Relaxed structures: TiPt9Cu2

The Ti and Cu atoms of TiPt9Cu2 were arranged in different patterns on the sites that they share. All patterns used one cell of 24 atoms with 6 of these sites, and the atoms and the lattice relaxed.

TiPt9Cu2 (P4/mmm), relaxed in r2SCAN (VASP):
{"group": "P4/mmm", "cell": {"a": 3.894, "c": 11.613}, "sites": [["Cu", "2g", 0, 0, 0.3372], ["Pt", "1c", 0.5, 0.5, 0], ["Pt", "2e", 0, 0.5, 0.5], ["Pt", "2h", 0.5, 0.5, 0.3331], ["Pt", "4i", 0, 0.5, 0.1664], ["Ti", "1a", 0, 0, 0]]}

TiPt9Cu2 (P4/mmm), relaxed in PBEsol (VASP):
{"group": "P4/mmm", "cell": {"a": 3.866, "c": 11.545}, "sites": [["Cu", "2g", 0, 0, 0.3369], ["Pt", "1c", 0.5, 0.5, 0], ["Pt", "2e", 0, 0.5, 0.5], ["Pt", "2h", 0.5, 0.5, 0.3333], ["Pt", "4i", 0, 0.5, 0.1664], ["Ti", "1a", 0, 0, 0]]}

TiPt9Cu2 (I4/mmm), I4/mmm order with 67% unlike pairs, relaxed in PBEsol (VASP):
{"group": "I4/mmm", "cell": {"a": 5.469, "c": 23.073}, "sites": [["Cu", "2a", 0, 0, 0], ["Cu", "2b", 0, 0, 0.5], ["Cu", "4e", 0, 0, 0.1663], ["Pt", "4c", 0, 0.5, 0], ["Pt", "8f", 0.25, 0.25, 0.25], ["Pt", "8g", 0, 0.5, 0.1666], ["Pt", "16m", 0.2497, 0.2497, 0.0834], ["Ti", "4e", 0, 0, 0.3365]]}

TiPt9Cu2 (I4/mmm), I4/mmm order with 56% unlike pairs, relaxed in r2SCAN (VASP):
{"group": "I4/mmm", "cell": {"a": 5.506, "c": 23.218}, "sites": [["Cu", "4e", 0, 0, 0.2487], ["Cu", "4e", 0, 0, 0.4152], ["Pt", "4d", 0, 0.5, 0.25], ["Pt", "8g", 0, 0.5, 0.0831], ["Pt", "8h", 0.2493, 0.2493, 0], ["Pt", "16m", 0.2499, 0.2499, 0.1666], ["Ti", "4e", 0, 0, 0.0844]]}

TiPt9Cu2 (I4/mmm), I4/mmm order with 56% unlike pairs, relaxed in PBEsol (VASP):
{"group": "I4/mmm", "cell": {"a": 5.466, "c": 23.081}, "sites": [["Cu", "4e", 0, 0, 0.2488], ["Cu", "4e", 0, 0, 0.4153], ["Pt", "4d", 0, 0.5, 0.25], ["Pt", "8g", 0, 0.5, 0.0831], ["Pt", "8h", 0.2494, 0.2494, 0], ["Pt", "16m", 0.25, 0.25, 0.3334], ["Ti", "4e", 0, 0, 0.0842]]}
